Crystal record: Mg6RhAg (I4/mmm)

The starting structure is a calculated one from the Alexandria database (agm005817929).

Structure relaxed by r2SCAN in our DFT code. Relaxed separately: the hybrid HSE06 (our DFT code), PBEsol (our DFT code) and the hybrid HISS+SOC (our DFT code).

Computing times, on virtual CPUs of a shared AMD EPYC server
Method | k-points | One run
r2SCAN (our DFT code) | 8×8×8 | 40 s on 1 CPU
r2SCAN (VASP) | 8×8×8 | not given
PBEsol (our DFT code) | 8×8×8 | 33 s on 1 CPU
MN12-L (VASP) | 8×8×8 | not given
r2SCAN+rVV10 (VASP) | 8×8×8 | not given
HISS+SOC (our DFT code) | 7×7×7 | 2.2 min on 16 CPUs
HSE06 (our DFT code) | 7×7×7 | 34 s on 8 CPUs
One run is the wall time to compute the 8-atom cell from scratch, at fixed geometry with those k-points, plus any analysis of its bands, orbitals and charges, which differs between methods.

HSE06 tends to make a metal's bands too wide and its moments too large, so a GGA is often nearer to measurement. HISS+SOC tends to make a metal's bands too wide and its moments too large, so a GGA is often nearer to measurement. HISS is a doubly range-separated hybrid on PBE, with exact exchange only at middle range. The density of states is a broadened average over interpolated bands, and can be 20% or more from the value at the Fermi level itself.

data_Mg6RhAg
_symmetry_space_group_name_H-M 'I4/mmm'
_symmetry_Int_Tables_number 139
_cell_length_a 4.592
_cell_length_b 4.592
_cell_length_c 14.541
_cell_angle_alpha 90
_cell_angle_beta 90
_cell_angle_gamma 90
loop_
_atom_site_label
_atom_site_fract_x
_atom_site_fract_y
_atom_site_fract_z
Mg1 0 0 0.2431
Mg2 0 0.5 0.1043
Rh1 0 0 0
Ag1 0 0 0.5

Formation energy (eV/atom): r2SCAN gives −0.204, HSE06 gives −0.245, PBEsol gives −0.191
Volume per atom (Å³): r2SCAN gives 19.17, HSE06 gives 19.35, PBEsol gives 19.02, HISS+SOC gives 19.35
Bulk modulus (GPa): PBEsol gives 54
Density of states at E_F (states/eV per atom): r2SCAN gives 0.32, HSE06 gives 0.26, PBEsol gives 0.34, HISS+SOC gives 0.25
Shear modulus (GPa): PBEsol gives 32
Debye temperature from elasticity (K): PBEsol gives 354
Highest phonon at Γ (cm⁻¹): HSE06 gives 262, PBEsol gives 267

It has no band gap in r2SCAN. It has none in HISS+SOC or HSE06 either.

At 0 K, PBEsol finds no imaginary vibration at the zone centre.